Relaxed structures: Ca3Zn4As4

Hydrostatic pressure was applied to Ca3Zn4As4. The atoms and the lattice relaxed at each pressure.

Ca3Zn4As4 (Immm), at 2.5 GPa, relaxed in PBEsol (VASP):
{"group": "Immm", "cell": {"a": 3.948, "b": 8.099, "c": 13.222}, "sites": [["As", "4h", 0, 0.2201, 0.5], ["As", "4i", 0, 0, 0.2252], ["Ca", "2a", 0, 0, 0], ["Ca", "4j", 0, 0.5, 0.1128], ["Zn", "8l", 0, 0.2982, 0.3194]]}

Ca3Zn4As4 (Immm), at 5 GPa, relaxed in PBEsol (VASP):
{"group": "Immm", "cell": {"a": 3.906, "b": 8.01, "c": 13.093}, "sites": [["As", "4h", 0, 0.2202, 0.5], ["As", "4i", 0, 0, 0.225], ["Ca", "2a", 0, 0, 0], ["Ca", "4j", 0, 0.5, 0.1124], ["Zn", "8l", 0, 0.2982, 0.3193]]}

Ca3Zn4As4 (Immm), at 10 GPa, relaxed in PBEsol (VASP):
{"group": "Immm", "cell": {"a": 3.837, "b": 7.861, "c": 12.878}, "sites": [["As", "4h", 0, 0.2204, 0.5], ["As", "4i", 0, 0, 0.2249], ["Ca", "2a", 0, 0, 0], ["Ca", "4j", 0, 0.5, 0.1117], ["Zn", "8l", 0, 0.2982, 0.3191]]}
